Relaxed structures: Cu2In

In Cu2In, every In atom was replaced by Ag, Ir or Au. Each began in the structure of Cu2In, and the atoms and the lattice relaxed within its symmetry.

Cu2In (Cmcm), relaxed in LDA (VASP):
{"group": "Cmcm", "cell": {"a": 8.667, "b": 4.651, "c": 4.238}, "sites": [["Cu", "8g", 0.1919, 0.1623, 0.75], ["In", "4c", 0, 0.283, 0.25]]}

Cu2Ag (Cmcm), relaxed in LDA (VASP):
{"group": "Cmcm", "cell": {"a": 8.361, "b": 4.323, "c": 4.23}, "sites": [["Ag", "4c", 0, 0.2948, 0.25], ["Cu", "8g", 0.1797, 0.1887, 0.75]]}

Cu2Ag (Cmcm), relaxed in r2SCAN+SOC (our DFT code):
{"group": "Cmcm", "cell": {"a": 8.61, "b": 4.378, "c": 4.286}, "sites": [["Ag", "4c", 0, 0.2912, 0.25], ["Cu", "8g", 0.1817, 0.1889, 0.75]]}

Cu2Ir (Cmcm), relaxed in PBEsol (our DFT code):
{"group": "Cmcm", "cell": {"a": 7.85, "b": 4.449, "c": 4.283}, "sites": [["Cu", "8g", 0.1665, 0.1539, 0.75], ["Ir", "4c", 0, 0.348, 0.25]]}

Cu2Ir (Cmcm), relaxed in LDA (VASP):
{"group": "Cmcm", "cell": {"a": 7.808, "b": 4.409, "c": 4.257}, "sites": [["Cu", "8g", 0.1672, 0.1547, 0.75], ["Ir", "4c", 0, 0.3456, 0.25]]}

Cu2Ir (Cmcm), relaxed in r2SCAN+SOC (our DFT code):
{"group": "Cmcm", "cell": {"a": 7.856, "b": 4.481, "c": 4.312}, "sites": [["Cu", "8g", 0.166, 0.1519, 0.75], ["Ir", "4c", 0, 0.3501, 0.25]]}

Cu2Au (Cmcm), relaxed in r2SCAN (our DFT code):
{"group": "Cmcm", "cell": {"a": 8.235, "b": 4.497, "c": 4.4}, "sites": [["Au", "4c", 0, 0.2976, 0.25], ["Cu", "8g", 0.1758, 0.1891, 0.75]]}

Cu2Au (Cmcm), relaxed in PBEsol (our DFT code):
{"group": "Cmcm", "cell": {"a": 8.148, "b": 4.487, "c": 4.372}, "sites": [["Au", "4c", 0, 0.302, 0.25], ["Cu", "8g", 0.1747, 0.1852, 0.75]]}

Cu2Au (Cmcm), relaxed in LDA (VASP):
{"group": "Cmcm", "cell": {"a": 8.109, "b": 4.43, "c": 4.328}, "sites": [["Au", "4c", 0, 0.2992, 0.25], ["Cu", "8g", 0.1755, 0.1881, 0.75]]}

Cu2Au (Cmcm), relaxed in r2SCAN+SOC (our DFT code):
{"group": "Cmcm", "cell": {"a": 8.141, "b": 4.528, "c": 4.402}, "sites": [["Au", "4c", 0, 0.3036, 0.25], ["Cu", "8g", 0.1741, 0.1836, 0.75]]}

Cu2Ag (Cmcm), held on the lattice of Cu2In, relaxed in r2SCAN (our DFT code):
{"group": "Cmcm", "cell": {"a": 8.823, "b": 4.726, "c": 4.307}, "sites": [["Ag", "4c", 0, 0.2936, 0.25], ["Cu", "8g", 0.1895, 0.1602, 0.75]]}

Cu2Ag (Cmcm), held on the lattice of Cu2In, relaxed in PBEsol (our DFT code):
{"group": "Cmcm", "cell": {"a": 8.76, "b": 4.703, "c": 4.285}, "sites": [["Ag", "4c", 0, 0.2975, 0.25], ["Cu", "8g", 0.1861, 0.1641, 0.75]]}

Cu2Ag (Cmcm), held on the lattice of Cu2In, relaxed in LDA (VASP):
{"group": "Cmcm", "cell": {"a": 8.667, "b": 4.651, "c": 4.238}, "sites": [["Ag", "4c", 0, 0.2981, 0.25], ["Cu", "8g", 0.1857, 0.1644, 0.75]]}

Cu2Ag (Cmcm), held on the lattice of Cu2In, relaxed in r2SCAN+SOC (our DFT code):
{"group": "Cmcm", "cell": {"a": 8.82, "b": 4.726, "c": 4.306}, "sites": [["Ag", "4c", 0, 0.2936, 0.25], ["Cu", "8g", 0.1894, 0.1604, 0.75]]}
